Relaxed structures: Au2Ag7InSn2

One point defect at a time was put into Au2Ag7InSn2: Ag vacancy (next to 8 Ag and 4 Au); Sn vacancy (next to 6 Ag, 2 In and 4 Sn); Ag-on-Au antisite. The perfect cell has 36 atoms. Its lattice was held, and the atoms relaxed.

Au2Ag7InSn2 (Amm2), relaxed in r2SCAN:
{"group": "Amm2", "cell": {"a": 9.457, "b": 3.046, "c": 16.031}, "sites": [["Ag", "2b", 0.5, 0, 0.3312], ["Ag", "2b", 0.5, 0, 0.6685], ["Ag", "2b", 0.5, 0, 0.9986], ["Ag", "4c", 0.2641, 0, 0.5565], ["Ag", "4c", 0.2641, 0, 0.8898], ["Au", "4c", 0.2554, 0, 0.2219], ["In", "2a", 0, 0, 0.6661], ["Sn", "2a", 0, 0, 0.0006], ["Sn", "2a", 0, 0, 0.3321]]}

Au2Ag7InSn2 (Amm2), relaxed in PBEsol:
{"group": "Amm2", "cell": {"a": 9.342, "b": 3.022, "c": 15.776}, "sites": [["Ag", "2b", 0.5, 0, 0.3319], ["Ag", "2b", 0.5, 0, 0.6682], ["Ag", "2b", 0.5, 0, 0.9993], ["Ag", "4c", 0.2623, 0, 0.5563], ["Ag", "4c", 0.2627, 0, 0.8895], ["Au", "4c", 0.2558, 0, 0.2219], ["In", "2a", 0, 0, 0.666], ["Sn", "2a", 0, 0, 0.0003], ["Sn", "2a", 0, 0, 0.3323]]}

A neutral Ag vacancy (next to 8 Ag and 4 Au) in Au2Ag7InSn2 (Amm2), 36-atom cell, relaxed in r2SCAN:
{"group": "Amm2", "cell": {"a": 9.457, "b": 9.139, "c": 16.031}, "sites": [["Ag", "2b", 0.5, 0, 0.3299], ["Ag", "2b", 0.5, 0, 0.9999], ["Ag", "4c", 0.265, 0, 0.8897], ["Ag", "4c", 0.281, 0, 0.5649], ["Ag", "4e", 0.5, 0.1646, 0.8287], ["Ag", "4e", 0.5, 0.1707, 0.1684], ["Ag", "4e", 0.5, 0.1714, 0.494], ["Ag", "8f", 0.2627, 0.1666, 0.389], ["Ag", "8f", 0.2637, 0.1698, 0.0573], ["Au", "4c", 0.2566, 0, 0.22], ["Au", "8f", 0.2581, 0.1624, 0.7219], ["In", "2a", 0, 0, 0.6657], ["In", "4d", 0, 0.1678, 0.1668], ["Sn", "2a", 0, 0, 0.0022], ["Sn", "2a", 0, 0, 0.3316], ["Sn", "4d", 0, 0.1648, 0.5001], ["Sn", "4d", 0, 0.1658, 0.8332]]}

A neutral Ag vacancy (next to 8 Ag and 4 Au) in Au2Ag7InSn2 (Amm2), 36-atom cell, relaxed in PBEsol:
{"group": "Amm2", "cell": {"a": 9.342, "b": 9.067, "c": 15.776}, "sites": [["Ag", "2b", 0.5, 0, 0.0001], ["Ag", "2b", 0.5, 0, 0.3313], ["Ag", "4c", 0.2632, 0, 0.8891], ["Ag", "4c", 0.2745, 0, 0.5621], ["Ag", "4e", 0.5, 0.1652, 0.8302], ["Ag", "4e", 0.5, 0.1687, 0.1687], ["Ag", "4e", 0.5, 0.1704, 0.4959], ["Ag", "8f", 0.2616, 0.1668, 0.389], ["Ag", "8f", 0.2621, 0.1688, 0.0571], ["Au", "4c", 0.2563, 0, 0.2207], ["Au", "8f", 0.2593, 0.1622, 0.7213], ["In", "2a", 0, 0, 0.666], ["In", "4d", 0, 0.1675, 0.1667], ["Sn", "2a", 0, 0, 0.0013], ["Sn", "2a", 0, 0, 0.332], ["Sn", "4d", 0, 0.1652, 0.5004], ["Sn", "4d", 0, 0.1663, 0.8329]]}

A neutral Sn vacancy (next to 6 Ag, 2 In and 4 Sn) in Au2Ag7InSn2 (Amm2), 36-atom cell, relaxed in r2SCAN:
{"group": "Amm2", "cell": {"a": 9.457, "b": 9.139, "c": 16.031}, "sites": [["Ag", "2b", 0.5, 0, 0.3307], ["Ag", "2b", 0.5, 0, 0.6672], ["Ag", "2b", 0.5, 0, 0.9975], ["Ag", "4c", 0.2579, 0, 0.5561], ["Ag", "4c", 0.2594, 0, 0.8925], ["Ag", "4e", 0.5, 0.1645, 0.4997], ["Ag", "4e", 0.5, 0.1657, 0.8306], ["Ag", "4e", 0.5, 0.1695, 0.1692], ["Ag", "8f", 0.2621, 0.1635, 0.0555], ["Ag", "8f", 0.263, 0.1678, 0.3901], ["Au", "4c", 0.2545, 0, 0.2201], ["Au", "8f", 0.252, 0.166, 0.7223], ["In", "2a", 0, 0, 0.6651], ["In", "4d", 0, 0.1612, 0.1615], ["Sn", "2a", 0, 0, 0.333], ["Sn", "4d", 0, 0.1625, 0.8352], ["Sn", "4d", 0, 0.1859, 0.5018]]}

A neutral Sn vacancy (next to 6 Ag, 2 In and 4 Sn) in Au2Ag7InSn2 (Amm2), 36-atom cell, relaxed in PBEsol:
{"group": "Amm2", "cell": {"a": 9.342, "b": 9.067, "c": 15.776}, "sites": [["Ag", "2b", 0.5, 0, 0.3317], ["Ag", "2b", 0.5, 0, 0.6674], ["Ag", "2b", 0.5, 0, 0.9985], ["Ag", "4c", 0.2567, 0, 0.5558], ["Ag", "4c", 0.2584, 0, 0.8919], ["Ag", "4e", 0.5, 0.165, 0.5004], ["Ag", "4e", 0.5, 0.1656, 0.8312], ["Ag", "4e", 0.5, 0.169, 0.1688], ["Ag", "8f", 0.2602, 0.1635, 0.0552], ["Ag", "8f", 0.2617, 0.1678, 0.3896], ["Au", "4c", 0.2548, 0, 0.2209], ["Au", "8f", 0.252, 0.1664, 0.7221], ["In", "2a", 0, 0, 0.665], ["In", "4d", 0, 0.1606, 0.1609], ["Sn", "2a", 0, 0, 0.3334], ["Sn", "4d", 0, 0.1616, 0.836], ["Sn", "4d", 0, 0.1838, 0.5016]]}

A neutral Ag-on-Au antisite in Au2Ag7InSn2 (Amm2), 36-atom cell, relaxed in r2SCAN:
36
Lattice="0 -9.1389 0 0 -4.5695 8.0157 -9.4575 0 0" pbc="T T T"
Sn 0 -9.139 0.015
Sn 0 -6.093 0.015
Sn -9.442 -3.046 0.016
Ag -6.958 -7.616 0.907
Ag -2.506 -7.616 0.917
Ag -6.964 -4.568 0.916
Ag -2.491 -4.569 0.886
Ag -6.964 -1.524 0.916
Ag -2.491 -1.523 0.886
Ag -4.715 -10.651 2.687
In -9.432 -7.616 2.669
Ag -4.743 -7.616 2.712
Ag -4.715 -4.581 2.687
In -0.033 -4.567 2.668
In -0.033 -1.525 2.668
Au -7.046 -9.181 3.549
Au -7.046 -6.05 3.549
Au -2.407 -9.125 3.56
Au -2.407 -6.106 3.56
Ag -6.997 -3.046 3.559
Au -2.443 -3.046 3.555
Ag -4.736 -9.15 5.301
Sn -9.442 -9.135 5.328
Sn -9.442 -6.096 5.328
Ag -4.736 -6.081 5.301
Ag -4.719 -3.046 5.326
Sn -0.033 -3.046 5.331
Ag -6.966 -10.676 6.246
Ag -6.952 -7.616 6.238
Ag -2.512 -7.616 6.246
Ag -6.966 -4.555 6.246
Ag -2.488 -10.651 6.25
Ag -2.488 -4.58 6.25
Ag -4.73 -10.661 7.988
Ag -4.737 -7.616 8.001
Ag -4.73 -4.57 7.988

A neutral Ag-on-Au antisite in Au2Ag7InSn2 (Amm2), 36-atom cell, relaxed in PBEsol:
36
Lattice="0 -9.0674 0 0 -4.5337 7.8878 -9.3422 0 0" pbc="T T T"
Sn 0 -9.068 0.009
Sn 0 -6.044 0.009
Sn -9.334 -3.022 0.009
Ag -6.891 -7.556 0.889
Ag -2.454 -7.556 0.893
Ag -6.894 -4.533 0.895
Ag -2.446 -4.533 0.878
Ag -6.894 -1.512 0.895
Ag -2.446 -1.511 0.878
Ag -4.664 -10.571 2.646
In -9.329 -7.556 2.622
Ag -4.664 -4.541 2.646
In -0.016 -4.531 2.623
In -0.016 -1.514 2.623
Ag -4.678 -7.556 2.659
Au -6.956 -9.092 3.494
Au -2.383 -9.06 3.502
Au -2.383 -6.052 3.502
Au -6.956 -6.02 3.494
Ag -6.922 -3.022 3.502
Au -2.408 -3.022 3.498
Sn -9.333 -9.066 5.245
Ag -4.676 -9.075 5.23
Sn -9.333 -6.047 5.245
Ag -4.676 -6.037 5.23
Ag -4.665 -3.022 5.248
Sn -0.02 -3.022 5.246
Ag -6.892 -10.588 6.143
Ag -2.448 -10.572 6.144
Ag -6.884 -7.556 6.137
Ag -2.465 -7.556 6.143
Ag -6.892 -4.525 6.143
Ag -2.448 -4.541 6.144
Ag -4.671 -10.578 7.874
Ag -4.678 -7.556 7.883
Ag -4.671 -4.534 7.874
